Relaxed structures: AuSn4

Films of AuSn4 with (010) faces were cut to different thicknesses. Each has the bulk's composition, and bare surfaces. The in-plane lattice was held at the bulk's, and all atoms relaxed.

The (010) surface of AuSn4 (Ccce), 5.9 Å film, relaxed in r2SCAN:
10
Lattice="6.5326 0 0 0 6.4892 0 0 0 16.07" pbc="T T F"
Sn 1.061 1.038 6.599
Sn 4.327 2.206 6.599
Sn 2.206 4.283 6.599
Sn 5.472 5.451 6.599
Au 3.266 0 8.035
Au 0 3.245 8.035
Sn 5.472 1.038 9.471
Sn 2.206 2.206 9.471
Sn 4.327 4.283 9.471
Sn 1.061 5.451 9.471

The (010) surface of AuSn4 (Ccce), 5.9 Å film, relaxed in PBEsol:
10
Lattice="6.5233 0 0 0 6.4904 0 0 0 16.07" pbc="T T F"
Sn 1.058 1.043 6.61
Sn 4.32 2.203 6.61
Sn 2.203 4.288 6.61
Sn 5.465 5.448 6.61
Au 3.262 0 8.035
Au 0 3.245 8.035
Sn 5.465 1.043 9.46
Sn 2.203 2.203 9.46
Sn 4.32 4.288 9.46
Sn 1.058 5.448 9.46

The (010) surface of AuSn4 (Ccce), 11.8 Å film, relaxed in r2SCAN:
20
Lattice="6.5326 0 0 0 6.4892 0 0 0 21.9521" pbc="T T F"
Sn 1.091 1.078 6.547
Sn 4.357 2.167 6.547
Sn 2.176 4.322 6.547
Sn 5.442 5.411 6.547
Au 3.266 0 8.167
Au 0 3.245 8.167
Sn 5.48 1.046 9.541
Sn 2.214 2.199 9.541
Sn 4.319 4.291 9.541
Sn 1.052 5.443 9.541
Sn 2.214 1.046 12.411
Sn 5.48 2.199 12.411
Sn 1.052 4.291 12.411
Sn 4.319 5.443 12.411
Au 0 0 13.785
Au 3.266 3.245 13.785
Sn 4.357 1.078 15.405
Sn 1.091 2.167 15.405
Sn 5.442 4.322 15.405
Sn 2.176 5.411 15.405

The (010) surface of AuSn4 (Ccce), 17.6 Å film, relaxed in r2SCAN:
30
Lattice="6.5326 0 0 0 6.4892 0 0 0 27.8342" pbc="T T F"
Sn 1.091 1.074 6.499
Sn 4.358 2.17 6.499
Sn 2.175 4.319 6.499
Sn 5.441 5.415 6.499
Au 3.266 0 8.106
Au 0 3.245 8.106
Sn 5.473 1.036 9.505
Sn 2.207 2.209 9.505
Sn 4.326 4.28 9.505
Sn 1.059 5.454 9.505
Sn 2.182 1.073 12.373
Sn 5.448 2.172 12.373
Sn 1.085 4.317 12.373
Sn 4.351 5.417 12.373
Au 0 0 13.917
Au 3.266 3.245 13.917
Sn 4.351 1.073 15.461
Sn 1.085 2.172 15.461
Sn 5.448 4.317 15.461
Sn 2.182 5.417 15.461
Sn 1.059 1.036 18.33
Sn 4.326 2.209 18.33
Sn 2.207 4.28 18.33
Sn 5.473 5.454 18.33
Au 3.266 0 19.728
Au 0 3.245 19.728
Sn 5.441 1.074 21.335
Sn 2.175 2.17 21.335
Sn 4.358 4.319 21.335
Sn 1.091 5.415 21.335

The (010) surface of AuSn4 (Ccce), 17.6 Å film, relaxed in PBEsol:
30
Lattice="6.5233 0 0 0 6.4904 0 0 0 27.8342" pbc="T T F"
Sn 1.076 1.068 6.642
Sn 4.338 2.177 6.642
Sn 2.186 4.313 6.642
Sn 5.447 5.423 6.642
Au 3.262 0 8.196
Au 0 3.245 8.196
Sn 5.46 1.025 9.588
Sn 2.198 2.22 9.588
Sn 4.325 4.27 9.588
Sn 1.063 5.466 9.588
Sn 2.175 1.052 12.409
Sn 5.437 2.193 12.409
Sn 1.086 4.297 12.409
Sn 4.348 5.438 12.409
Au 0 0 13.917
Au 3.262 3.245 13.917
Sn 4.348 1.052 15.425
Sn 1.086 2.193 15.425
Sn 5.437 4.297 15.425
Sn 2.175 5.438 15.425
Sn 1.063 1.025 18.246
Sn 4.325 2.22 18.246
Sn 2.198 4.27 18.246
Sn 5.46 5.466 18.246
Au 3.262 0 19.639
Au 0 3.245 19.639
Sn 5.447 1.068 21.192
Sn 2.186 2.177 21.192
Sn 4.338 4.313 21.192
Sn 1.076 5.423 21.192
